Cs5AuAsP (R-3m)

This crystal was built from Cs5AuAs2 (R-3m) by replacing 50% of the As by P in an ordered pattern, then rearranging the P and As atoms into a pattern of space group R-3m.

We optimised the atoms and lattice with plane-wave HSE06 in VASP, keeping the symmetry. For comparison we relaxed it with r2SCAN (VASP) and the machine-learned potential SevenNet-0.

Computing times, on virtual CPUs of a shared Intel Xeon server
Method | k-points | One run
HSE06 (VASP) | 2×2×2 | 5.9 min on 16 CPUs
r2SCAN (VASP) | 5×5×5 | 3.4 min on 12 CPUs
MGGAC (VASP) | 5×5×5 | 4.7 min on 6 CPUs
SevenNet-0 | n/a | under 1 s on 1 CPU
One run is the wall time to compute the 16-atom cell from scratch, at fixed geometry with those k-points, plus any analysis of its bands, orbitals and charges, which differs between methods. Semilocal runs correct the energies, forces and stresses of HSE06 (VASP) for a coarse k-mesh, and a single run's time leaves them out.

The formation energy's elemental references include orthorhombic P. The HSE06 k-mesh is coarse, which can put its gap about 0.1 eV off.

The crystal is trigonal (R-3m). Its primitive cell in fractional coordinates:
a, b, c = 6.232, 6.232, 19.233 Å; α, β, γ = 99.32°, 90°, 60°
P 0.7944 0.4113 0.6169
P 0.2056 0.5887 0.3831
As 0.2924 0.4153 0.1229
As 0.7076 0.5847 0.8771
Cs 0 0 0
Cs 0.5 0 0.5
Cs 0.4324 0.1352 0.7029
Cs 0.9318 0.1365 0.2047
Cs 0.0682 0.8635 0.7953
Cs 0.5676 0.8648 0.2971
Cs 0.3582 0.2837 0.9255
Cs 0.8581 0.2838 0.4257
Cs 0.1419 0.7162 0.5743
Cs 0.6418 0.7163 0.0745
Au 0.7523 0.4954 0.7431
Au 0.2477 0.5046 0.2569

At 0 K, SevenNet-0 finds a vibration that is very soft or unstable.

Property | Method and value
Band gap (eV) | HSE06 gives 1.45, r2SCAN gives 1.03
Formation energy (eV/atom) | HSE06 gives −0.375, r2SCAN gives −0.499, SevenNet-0 gives −0.363
Volume per atom (Å³) | HSE06 gives 39.72, r2SCAN gives 39.34, SevenNet-0 gives 41.62
Bulk modulus (GPa) | SevenNet-0 gives 16
Harmonic-mean electron mass (m_e) | r2SCAN gives 0.444

In HSE06 the gap is indirect; the valence edge is mainly As p and P p; the conduction edge is mainly Cs d. Local-orbital LDA in the program SIESTA disagrees on the band gap, giving 0.54 eV.